Relaxed structures: IrSbS

Films of IrSbS with (010) faces were cut to different thicknesses. Each has the bulk's composition, and bare surfaces. The in-plane lattice was held at the bulk's, and all atoms relaxed.

IrSbS (Pca21), relaxed in r2SCAN+rVV10:
{"group": "Pca2_1", "cell": {"a": 6.058, "b": 6.047, "c": 6.058}, "sites": [["Ir", "4a", 0.0099, 0.2342, 0.5002], ["S", "4a", 0.1181, 0.1264, 0.8792], ["Sb", "4a", 0.1197, 0.6343, 0.6168]]}

The (010) surface of IrSbS (Pca21), 6.0 Å film, relaxed in HSE06:
12
Lattice="6.0412 0 0 0 6.0419 0 0 0 17.4106" pbc="T T F"
Sb 5.298 3.758 6.5
Sb 2.277 5.305 6.5
Ir 0.027 0.037 7.483
Ir 3.047 2.984 7.483
S 3.76 0.733 7.93
S 0.74 2.287 7.93
S 3.76 3.754 9.481
S 0.74 5.308 9.481
Ir 0.027 3.058 9.927
Ir 3.047 6.005 9.927
Sb 5.298 0.737 10.91
Sb 2.277 2.284 10.91

The (010) surface of IrSbS (Pca21), 6.0 Å film, relaxed in PBEsol:
12
Lattice="6.0291 0 0 0 6.0312 0 0 0 17.4106" pbc="T T F"
Sb 5.268 3.785 6.507
Sb 2.253 5.262 6.507
Ir 0.023 0.053 7.513
Ir 3.038 2.963 7.513
S 3.775 0.747 7.905
S 0.761 2.268 7.905
S 3.775 3.763 9.506
S 0.761 5.284 9.506
Ir 0.023 3.068 9.898
Ir 3.038 5.978 9.898
Sb 5.268 0.769 10.904
Sb 2.253 2.247 10.904

The (010) surface of IrSbS (Pca21), 6.0 Å film, relaxed in r2SCAN:
12
Lattice="6.0787 0 0 0 6.0785 0 0 0 17.4106" pbc="T T F"
Sb 5.322 3.789 6.482
Sb 2.283 5.329 6.482
Ir 0.033 0.026 7.482
Ir 3.072 3.013 7.482
S 3.786 0.747 7.915
S 0.747 2.293 7.915
S 3.786 3.786 9.496
S 0.747 5.332 9.496
Ir 0.033 3.065 9.929
Ir 3.072 6.053 9.929
Sb 5.322 0.749 10.929
Sb 2.283 2.29 10.929

The (010) surface of IrSbS (Pca21), 6.0 Å film, relaxed in r2SCAN+rVV10:
12
Lattice="6.0578 0 0 0 6.058 0 0 0 17.4106" pbc="T T F"
Sb 5.306 3.773 6.479
Sb 2.277 5.314 6.479
Ir 0.03 0.03 7.481
Ir 3.059 2.999 7.481
S 3.774 0.743 7.919
S 0.745 2.286 7.919
S 3.774 3.772 9.491
S 0.745 5.315 9.491
Ir 0.03 3.059 9.93
Ir 3.059 6.028 9.93
Sb 5.306 0.744 10.931
Sb 2.277 2.285 10.931

The (010) surface of IrSbS (Pca21), 12.0 Å film, relaxed in HSE06:
24
Lattice="6.0412 0 0 0 6.0419 0 0 0 23.4322" pbc="T T F"
Sb 5.263 3.763 6.483
Sb 2.242 5.3 6.483
Ir 0.003 0.023 7.484
Ir 3.023 2.997 7.484
S 3.732 0.718 7.922
S 0.712 2.303 7.922
S 3.785 3.741 9.454
S 0.765 5.322 9.454
Ir 0.023 3.094 10.1
Ir 3.043 5.969 10.1
Sb 5.363 0.727 10.902
Sb 2.343 2.294 10.902
Sb 5.363 3.748 12.53
Sb 2.343 5.315 12.53
Ir 0.023 0.073 13.333
Ir 3.043 2.948 13.333
S 3.785 0.72 13.979
S 0.765 2.301 13.979
S 3.732 3.739 15.511
S 0.712 5.324 15.511
Ir 0.003 3.044 15.948
Ir 3.023 6.018 15.948
Sb 5.263 0.742 16.95
Sb 2.242 2.279 16.95

The (010) surface of IrSbS (Pca21), 12.0 Å film, relaxed in PBEsol:
24
Lattice="6.0291 0 0 0 6.0312 0 0 0 23.4322" pbc="T T F"
Sb 5.205 3.797 6.499
Sb 2.19 5.25 6.499
Ir 6.002 0.039 7.522
Ir 2.987 2.977 7.522
S 3.727 0.726 7.905
S 0.713 2.289 7.905
S 3.815 3.75 9.455
S 0.801 5.297 9.455
Ir 0.042 3.107 10.085
Ir 3.057 5.939 10.085
Sb 5.371 0.736 10.907
Sb 2.356 2.28 10.907
Sb 5.371 3.751 12.526
Sb 2.356 5.296 12.526
Ir 0.042 0.092 13.347
Ir 3.057 2.924 13.347
S 3.815 0.734 13.977
S 0.801 2.282 13.977
S 3.727 3.742 15.527
S 0.713 5.305 15.527
Ir 6.002 3.055 15.91
Ir 2.987 5.992 15.91
Sb 5.205 0.781 16.933
Sb 2.19 2.234 16.933

The (010) surface of IrSbS (Pca21), 12.0 Å film, relaxed in r2SCAN:
24
Lattice="6.0787 0 0 0 6.0785 0 0 0 23.4322" pbc="T T F"
Sb 5.29 3.794 6.455
Sb 2.25 5.324 6.455
Ir 0.009 0.009 7.464
Ir 3.048 3.03 7.464
S 3.764 0.728 7.888
S 0.725 2.311 7.888
S 3.806 3.772 9.439
S 0.767 5.346 9.439
Ir 0.022 3.105 10.097
Ir 3.061 6.012 10.097
Sb 5.392 0.731 10.901
Sb 2.353 2.309 10.901
Sb 5.392 3.77 12.531
Sb 2.353 5.348 12.531
Ir 0.022 0.066 13.336
Ir 3.061 2.973 13.336
S 3.806 0.733 13.993
S 0.767 2.307 13.993
S 3.764 3.767 15.544
S 0.725 5.351 15.544
Ir 0.009 3.049 15.968
Ir 3.048 6.069 15.968
Sb 5.29 0.754 16.977
Sb 2.25 2.285 16.977

The (010) surface of IrSbS (Pca21), 12.0 Å film, relaxed in r2SCAN+rVV10:
24
Lattice="6.0578 0 0 0 6.058 0 0 0 23.4322" pbc="T T F"
Sb 5.272 3.778 6.461
Sb 2.244 5.309 6.461
Ir 0.006 0.014 7.472
Ir 3.035 3.015 7.472
S 3.752 0.726 7.901
S 0.723 2.303 7.901
S 3.795 3.759 9.444
S 0.766 5.328 9.444
Ir 0.021 3.099 10.098
Ir 3.05 5.988 10.098
Sb 5.373 0.73 10.904
Sb 2.344 2.299 10.904
Sb 5.373 3.759 12.528
Sb 2.344 5.328 12.528
Ir 0.021 0.07 13.334
Ir 3.05 2.959 13.334
S 3.795 0.73 13.988
S 0.766 2.299 13.988
S 3.752 3.755 15.531
S 0.723 5.332 15.531
Ir 0.006 3.043 15.96
Ir 3.035 6.044 15.96
Sb 5.272 0.749 16.971
Sb 2.244 2.28 16.971

The (010) surface of IrSbS (Pca21), 18.1 Å film, relaxed in HSE06:
36
Lattice="6.0412 0 0 0 6.0419 0 0 0 29.4537" pbc="T T F"
Sb 5.252 3.764 6.478
Sb 2.231 5.299 6.478
Ir 6.034 0.023 7.481
Ir 3.013 2.998 7.481
S 3.723 0.718 7.917
S 0.703 2.303 7.917
S 3.776 3.741 9.449
S 0.756 5.321 9.449
Ir 0.012 3.095 10.096
Ir 3.033 5.968 10.096
Sb 5.353 0.727 10.899
Sb 2.333 2.294 10.899
Sb 5.357 3.745 12.525
Sb 2.337 5.318 12.525
Ir 0.018 0.066 13.322
Ir 3.039 2.955 13.322
S 3.769 0.709 13.96
S 0.748 2.312 13.96
S 3.769 3.73 15.494
S 0.748 5.333 15.494
Ir 0.018 3.087 16.132
Ir 3.039 5.976 16.132
Sb 5.357 0.724 16.929
Sb 2.337 2.297 16.929
Sb 5.353 3.748 18.555
Sb 2.333 5.315 18.555
Ir 0.012 0.074 19.358
Ir 3.033 2.947 19.358
S 3.776 0.72 20.004
S 0.756 2.3 20.004
S 3.723 3.739 21.537
S 0.703 5.324 21.537
Ir 6.034 3.044 21.972
Ir 3.013 6.019 21.972
Sb 5.252 0.743 22.975
Sb 2.231 2.278 22.975

The (010) surface of IrSbS (Pca21), 18.1 Å film, relaxed in PBEsol:
36
Lattice="6.0291 0 0 0 6.0312 0 0 0 29.4537" pbc="T T F"
Sb 5.185 3.797 6.5
Sb 2.171 5.25 6.5
Ir 5.983 0.038 7.524
Ir 2.968 2.977 7.524
S 3.708 0.726 7.907
S 0.693 2.289 7.907
S 3.797 3.749 9.456
S 0.782 5.298 9.456
Ir 0.024 3.107 10.087
Ir 3.038 5.94 10.087
Sb 5.353 0.736 10.909
Sb 2.338 2.279 10.909
Sb 5.357 3.747 12.524
Sb 2.342 5.3 12.524
Ir 0.032 0.08 13.339
Ir 3.047 2.935 13.339
S 3.79 0.715 13.97
S 0.775 2.3 13.97
S 3.79 3.731 15.484
S 0.775 5.316 15.484
Ir 0.032 3.096 16.115
Ir 3.047 5.951 16.115
Sb 5.357 0.731 16.93
Sb 2.342 2.284 16.93
Sb 5.353 3.752 18.545
Sb 2.338 5.295 18.545
Ir 0.024 0.091 19.367
Ir 3.038 2.924 19.367
S 3.797 0.734 19.997
S 0.782 2.282 19.997
S 3.708 3.742 21.547
S 0.693 5.305 21.547
Ir 5.983 3.054 21.93
Ir 2.968 5.993 21.93
Sb 5.185 0.781 22.953
Sb 2.171 2.235 22.953

The (010) surface of IrSbS (Pca21), 18.1 Å film, relaxed in r2SCAN:
36
Lattice="6.0787 0 0 0 6.0785 0 0 0 29.4537" pbc="T T F"
Sb 5.28 3.794 6.435
Sb 2.241 5.324 6.435
Ir 0 0.009 7.443
Ir 3.04 3.03 7.443
S 3.756 0.728 7.867
S 0.716 2.311 7.867
S 3.798 3.772 9.418
S 0.759 5.346 9.418
Ir 0.013 3.106 10.076
Ir 3.052 6.011 10.076
Sb 5.383 0.731 10.879
Sb 2.344 2.308 10.879
Sb 5.387 3.765 12.51
Sb 2.348 5.353 12.51
Ir 0.017 0.057 13.305
Ir 3.057 2.983 13.305
S 3.789 0.718 13.958
S 0.75 2.321 13.958
S 3.789 3.758 15.495
S 0.75 5.36 15.495
Ir 0.017 3.096 16.149
Ir 3.057 6.022 16.149
Sb 5.387 0.726 16.943
Sb 2.348 2.313 16.943
Sb 5.383 3.77 18.574
Sb 2.344 5.347 18.574
Ir 0.013 0.067 19.378
Ir 3.052 2.972 19.378
S 3.798 0.733 20.035
S 0.759 2.307 20.035
S 3.756 3.767 21.587
S 0.716 5.351 21.587
Ir 0 3.049 22.01
Ir 3.04 6.069 22.01
Sb 5.28 0.755 23.019
Sb 2.241 2.284 23.019

The (010) surface of IrSbS (Pca21), 18.1 Å film, relaxed in r2SCAN+rVV10:
36
Lattice="6.0578 0 0 0 6.058 0 0 0 29.4537" pbc="T T F"
Sb 5.262 3.779 6.45
Sb 2.233 5.308 6.45
Ir 6.054 0.013 7.462
Ir 3.025 3.016 7.462
S 3.743 0.726 7.889
S 0.714 2.303 7.889
S 3.787 3.759 9.433
S 0.758 5.328 9.433
Ir 0.012 3.1 10.087
Ir 3.041 5.987 10.087
Sb 5.365 0.73 10.892
Sb 2.336 2.299 10.892
Sb 5.368 3.754 12.516
Sb 2.339 5.333 12.516
Ir 0.017 0.06 13.312
Ir 3.046 2.969 13.312
S 3.779 0.716 13.961
S 0.75 2.313 13.961
S 3.779 3.745 15.492
S 0.75 5.342 15.492
Ir 0.017 3.089 16.142
Ir 3.046 5.998 16.142
Sb 5.368 0.725 16.937
Sb 2.339 2.304 16.937
Sb 5.365 3.759 18.562
Sb 2.336 5.328 18.562
Ir 0.012 0.071 19.367
Ir 3.041 2.958 19.367
S 3.787 0.73 20.021
S 0.758 2.299 20.021
S 3.743 3.755 21.565
S 0.714 5.332 21.565
Ir 6.054 3.042 21.992
Ir 3.025 6.045 21.992
Sb 5.262 0.75 23.004
Sb 2.233 2.279 23.004
